Be8HfSc3 (Fmmm)

This crystal was modelled from Be2Hf (P6/mmm) by replacing 75% of the Hf by Zr in an ordered pattern, then replacing Zr by Sc.

How was it computed?
r2SCAN: meta-GGA DFT (our DFT code), gave the structure
HSE06: hybrid DFT (our DFT code), at the r2SCAN geometry
PBEsol: plane-wave DFT (VASP), relaxed for itself

Computing times, on virtual CPUs of a shared AMD EPYC server
Method | k-points | One run
r2SCAN (our DFT code) | 7×7×7 | 58 s on 1 CPU
r2SCAN (VASP) | 7×7×7 | not given
PBEsol (VASP) | 7×7×7 | not given
r2SCAN-L (VASP) | 7×7×7 | not given
r2SCAN+SOC (our DFT code) | 7×7×7 | 69 s on 2 CPUs
HSE06 (our DFT code) | 7×7×7 | 36 s on 8 CPUs
HISS (our DFT code) | 7×7×7 | 38 s on 8 CPUs
One run is the wall time to compute the 12-atom cell from scratch, at fixed geometry with those k-points, plus any analysis of its bands, orbitals and charges, which differs between methods.

A machine-learned potential finds that this structure, once disturbed, distorts and gains at least 33 meV per atom. HSE06 tends to make a metal's bands too wide and its moments too large, so a GGA is often nearer to measurement. The density of states is a broadened average over interpolated bands, and can be 20% or more from the value at the Fermi level itself.

Where are the atoms?
The crystal is orthorhombic (Fmmm). Its primitive cell in POSCAR format:
Be8HfSc3
1.0
-1.9366 -3.3543 -3.1467
1.9366 3.3543 -3.1467
5.8057 -3.3519 -3.1467
Be Sc Hf
8 3 1
Direct
0.5822 0.0822 0.8355
0.5649 0.5649 0.3317
0.1035 0.1035 0.3317
0.0822 0.5822 0.8355
0.4178 0.9178 0.1645
0.4351 0.4351 0.6683
0.8965 0.8965 0.6683
0.9178 0.4178 0.1645
0 0 0
0 0.5 0.5
0.5 0 0.5
0.5 0.5 0

What does the calculation predict?
Formation energy (eV/atom): r2SCAN gives −0.093, PBEsol gives −0.066
Volume per atom (Å³): r2SCAN gives 13.62, PBEsol gives 13.33
Density of states within 0.4 eV of E_F (states/eV per atom): r2SCAN gives 0.59, HSE06 gives 0.44, PBEsol gives 0.65

It has no band gap in r2SCAN, and the states at the Fermi level are mainly Sc d and Be p. It has none in HSE06 or HISS either.

What is known of its stability?
At 0 K, the machine-learned potential PET-MAD-S 1.6 finds it unstable, with imaginary vibration at the zone centre (down to 206i cm⁻¹).